Crystal record: Ti3W3N4 (P4mm)

This crystal was modelled from Nb3W3N4 (P4mm; itself made from Ta3Mo3N4 by substitution) by replacing Nb by Ti.

Method
We optimised the atoms and lattice with plane-wave PBEsol in VASP, keeping the symmetry. For comparison we relaxed it with the machine-learned potential PET-OMAD-S.

Computing times, on virtual CPUs of a shared server
Method | k-points | One run
PBEsol (VASP) | 10×10×3 | 5.5 min on 2 CPUs
r2SCAN (VASP) | 10×10×3 | 4.3 min on 6 CPUs
PET-OMAD-S | n/a | under 1 s on 1 CPU
One run is the wall time to compute the 10-atom cell from scratch, at fixed geometry with those k-points, plus any analysis of its bands, orbitals and charges, which differs between methods.

A machine-learned potential finds that this structure, once disturbed, distorts and gains at least 5 meV per atom. The density of states is a broadened average over interpolated bands, and can be 20% or more from the value at the Fermi level itself.

Properties
Property | PBEsol | PET-OMAD-S
Formation energy (eV/atom) | −1.113 | −1.153
Volume per atom (Å³) | 10.88 | 10.83
Bulk modulus (GPa) | n/a | 290
Density of states at E_F (states/eV per atom) | 0.55 | n/a

It has no band gap in PBEsol, and the states at the Fermi level are mainly W d and Ti d.

Stability
At 0 K, PET-OMAD-S finds it unstable, with imaginary vibration in a supercell of 40 atoms (down to 61i cm⁻¹).

Structure
{"space_group": "P4mm (No. 99)", "abc_angstrom": [2.963, 2.963, 12.391], "angles": [90, 90, 90], "sites": [["N", "1b", 0.5, 0.5, 0.3273], ["N", "1a", 0, 0, 0.8321], ["N", "1a", 0, 0, 0.1732], ["N", "1b", 0.5, 0.5, 0.6676], ["Ti", "1a", 0, 0, 0.6676], ["Ti", "1a", 0, 0, 0.3462], ["Ti", "1b", 0.5, 0.5, 0.8322], ["W", "1a", 0, 0, 0.0003], ["W", "1b", 0.5, 0.5, 0.5008], ["W", "1b", 0.5, 0.5, 0.1527]]}